Relaxed structures: Mg3RhAg

In Mg3RhAg, one Mg atom in 18 (next to 2 Ag, 9 Mg and 3 Rh) was replaced by Li, Cd or In. All runs used one cell of 30 atoms, in which the atoms and the lattice relaxed.

Mg3RhAg (C2/c), relaxed in r2SCAN:
{"group": "C2/c", "cell": {"a": 4.579, "b": 16.386, "c": 4.584, "beta": 90.34}, "sites": [["Ag", "4e", 0, 0.3436, 0.75], ["Mg", "4e", 0, 0.0611, 0.25], ["Mg", "4e", 0, 0.2491, 0.25], ["Mg", "4e", 0, 0.4346, 0.25], ["Rh", "4e", 0, 0.152, 0.75]]}

Mg3RhAg (C2/c), relaxed in PBEsol:
{"group": "C2/c", "cell": {"a": 4.564, "b": 16.319, "c": 4.568, "beta": 90.46}, "sites": [["Ag", "4e", 0, 0.3433, 0.75], ["Mg", "4e", 0, 0.0613, 0.25], ["Mg", "4e", 0, 0.2491, 0.25], ["Mg", "4e", 0, 0.4345, 0.25], ["Rh", "4e", 0, 0.1522, 0.75]]}

Li substituting for Mg (next to 2 Ag, 9 Mg and 3 Rh) in Mg3RhAg (C2/c), 1 in 18, relaxed in r2SCAN:
30
Lattice="4.5486 0 -4.5655 -2.2801 -8.199 -4.5713 -2.2801 8.199 -4.5713" pbc="T T T"
Mg -0.018 -0.983 -12.605
Rh -0.015 -2.471 -10.286
Mg -2.325 -1.052 -10.291
Mg -0.022 1.001 -10.291
Rh 2.267 -5.688 -7.989
Mg -0.007 -4.08 -7.996
Ag -2.289 -2.551 -8.006
Ag 2.275 -2.551 -7.987
Mg -0.007 -0.99 -7.996
Mg -2.297 1.072 -8.001
Mg 2.284 1.072 -7.992
Rh -0.007 2.483 -7.996
Mg 2.272 4.106 -7.98
Ag -0.007 5.627 -7.996
Ag -0.065 -5.674 -5.717
Mg -2.281 -4.114 -5.714
Mg 2.241 -4.131 -5.716
Rh 0.001 -2.471 -5.706
Mg -2.281 -1.063 -5.714
Mg 2.312 -1.052 -5.702
Mg 0.009 1.001 -5.702
Ag 2.331 2.525 -5.705
Ag -2.281 2.56 -5.714
Mg 0.025 4.068 -5.706
Rh -2.281 5.645 -5.714
Mg -0.005 -4.093 -3.442
Mg 0.005 -0.983 -3.387
Mg 2.273 1.081 -3.425
Rh 0 2.511 -3.432
Li -0.001 0.998 -1.142

Li substituting for Mg (next to 2 Ag, 9 Mg and 3 Rh) in Mg3RhAg (C2/c), 1 in 18, relaxed in PBEsol:
30
Lattice="4.534 0 -4.5495 -2.2719 -8.1621 -4.5543 -2.2719 8.1621 -4.5543" pbc="T T T"
Mg -0.016 -0.978 -12.563
Rh -0.015 -2.458 -10.25
Mg -2.319 -1.046 -10.253
Mg -0.021 0.997 -10.254
Rh 2.259 -5.661 -7.964
Mg -0.006 -4.06 -7.967
Ag -2.281 -2.544 -7.977
Ag 2.27 -2.543 -7.957
Mg -0.006 -0.986 -7.967
Mg -2.291 1.067 -7.974
Mg 2.279 1.067 -7.961
Rh -0.006 2.471 -7.967
Ag -0.006 5.599 -7.967
Mg 2.265 4.086 -7.95
Ag -0.065 -5.646 -5.698
Mg -2.273 -4.096 -5.693
Mg 2.234 -4.113 -5.695
Rh 0.004 -2.458 -5.684
Mg -2.273 -1.06 -5.693
Mg 2.308 -1.046 -5.681
Mg 0.009 0.997 -5.681
Ag 2.325 2.516 -5.682
Ag -2.273 2.553 -5.693
Mg 0.027 4.049 -5.686
Rh -2.273 5.613 -5.693
Mg -0.004 -4.076 -3.43
Mg 0.005 -0.978 -3.371
Mg 2.266 1.074 -3.413
Rh 0.001 2.501 -3.416
Li -0.001 0.996 -1.138

Cd substituting for Mg (next to 2 Ag, 9 Mg and 3 Rh) in Mg3RhAg (C2/c), 1 in 18, relaxed in r2SCAN:
30
Lattice="4.5601 0 -4.5747 -2.2993 -8.1891 -4.594 -2.2993 8.1891 -4.594" pbc="T T T"
Mg -0.039 -0.996 -12.618
Rh -0.028 -2.483 -10.327
Mg -2.318 -1.064 -10.33
Mg -0.022 1.009 -10.32
Mg -0.034 4.084 -10.322
Rh 2.258 -5.683 -8.006
Mg -0.023 -4.069 -8.028
Ag -2.309 -2.554 -8.033
Ag 2.264 -2.554 -8.023
Mg -0.023 -0.992 -8.028
Mg -2.317 1.075 -8.034
Mg 2.272 1.075 -8.023
Rh -0.023 2.485 -8.028
Mg 2.266 4.112 -8.024
Ag -0.023 5.631 -8.028
Ag -0.014 -5.623 -5.734
Mg -2.303 -4.124 -5.741
Rh -0.017 -2.483 -5.729
Mg -2.303 -1.07 -5.741
Mg 2.273 -1.064 -5.727
Mg -0.023 1.009 -5.737
Ag -2.303 2.572 -5.741
Ag 2.268 2.566 -5.729
Mg -0.011 4.084 -5.735
Rh -2.303 5.689 -5.741
Rh -0.003 2.506 -3.457
Mg -0.012 -4.077 -3.439
Mg -0.006 -0.996 -3.439
Mg 2.277 1.077 -3.434
Cd -0.003 0.859 -1.147

Cd substituting for Mg (next to 2 Ag, 9 Mg and 3 Rh) in Mg3RhAg (C2/c), 1 in 18, relaxed in PBEsol:
30
Lattice="4.5417 0 -4.554 -2.2975 -8.1429 -4.5806 -2.2975 8.1429 -4.5806" pbc="T T T"
Mg -0.052 -0.988 -12.577
Rh -0.04 -2.469 -10.293
Mg -2.325 -1.056 -10.297
Mg -0.033 1.003 -10.284
Mg -0.046 4.061 -10.287
Rh 2.242 -5.653 -7.979
Mg -0.031 -4.047 -8.001
Ag -2.312 -2.544 -8.008
Ag 2.25 -2.544 -7.993
Mg -0.031 -0.988 -8.001
Mg -2.319 1.07 -8.009
Mg 2.256 1.07 -7.992
Rh -0.031 2.473 -8.001
Mg 2.251 4.089 -7.993
Ag -0.031 5.597 -8.001
Ag -0.021 -5.591 -5.715
Mg -2.302 -4.103 -5.724
Rh -0.022 -2.469 -5.708
Mg -2.302 -1.065 -5.724
Mg 2.263 -1.056 -5.704
Mg -0.029 1.003 -5.717
Ag -2.302 2.562 -5.724
Ag 2.256 2.552 -5.706
Mg -0.016 4.061 -5.715
Rh -2.302 5.655 -5.724
Mg -0.015 -4.054 -3.428
Mg -0.01 -0.988 -3.424
Mg 2.266 1.071 -3.42
Rh -0.007 2.49 -3.441
Cd -0.004 0.858 -1.143

In substituting for Mg (next to 2 Ag, 9 Mg and 3 Rh) in Mg3RhAg (C2/c), 1 in 18, relaxed in r2SCAN:
30
Lattice="4.5913 0 -4.5968 -2.2999 -8.1526 -4.601 -2.2999 8.1526 -4.601" pbc="T T T"
Mg -0.006 -0.993 -12.629
Rh 0 -2.479 -10.353
Mg 0.001 4.07 -10.351
Mg -2.28 -1.067 -10.348
Mg 0.007 1.006 -10.345
Rh 2.287 -5.694 -8.06
Ag 2.29 -2.546 -8.053
Mg 2.283 1.068 -8.057
Mg 2.295 4.1 -8.059
Mg -0.005 -4.058 -8.049
Ag -2.299 -2.546 -8.046
Mg -0.005 -0.992 -8.049
Mg -2.293 1.068 -8.042
Rh -0.005 2.476 -8.049
Ag -0.005 5.615 -8.049
Mg -2.301 -4.099 -5.751
Mg -2.301 -1.066 -5.751
Mg 2.27 -1.067 -5.751
Mg -0.017 1.006 -5.754
Ag -2.301 2.567 -5.751
Ag 2.27 2.564 -5.754
Rh -2.301 5.711 -5.751
Ag 0.02 -5.589 -5.743
Rh -0.01 -2.479 -5.745
Mg -0.011 4.07 -5.747
Mg -0.004 -0.993 -3.47
Mg -0.005 -4.053 -3.439
Mg 2.295 1.059 -3.448
Rh 0.003 2.458 -3.438
In -0.001 0.879 -1.15

In substituting for Mg (next to 2 Ag, 9 Mg and 3 Rh) in Mg3RhAg (C2/c), 1 in 18, relaxed in PBEsol:
30
Lattice="4.5784 0 -4.5825 -2.2931 -8.1075 -4.5864 -2.2931 8.1075 -4.5864" pbc="T T T"
Mg -0.005 -0.987 -12.589
Rh 0 -2.468 -10.32
Mg -2.274 -1.06 -10.314
Mg 0.007 1.002 -10.312
Mg 0 4.048 -10.319
Rh 2.282 -5.662 -8.036
Mg -0.005 -4.038 -8.024
Ag -2.293 -2.536 -8.02
Ag 2.284 -2.536 -8.028
Mg -0.005 -0.989 -8.024
Mg -2.284 1.063 -8.015
Mg 2.275 1.063 -8.033
Rh -0.005 2.468 -8.024
Mg 2.288 4.077 -8.033
Ag -0.005 5.581 -8.024
Ag 0.017 -5.558 -5.725
Mg -2.294 -4.076 -5.733
Rh -0.01 -2.468 -5.728
Mg -2.294 -1.061 -5.733
Mg 2.264 -1.06 -5.733
Mg -0.016 1.002 -5.735
Ag 2.267 2.55 -5.736
Ag -2.294 2.558 -5.733
Mg -0.009 4.048 -5.729
Rh -2.294 5.68 -5.733
Mg -0.004 -0.987 -3.459
Mg -0.004 -4.03 -3.429
Mg 2.289 1.053 -3.438
Rh 0.002 2.446 -3.425
In -0.001 0.878 -1.146
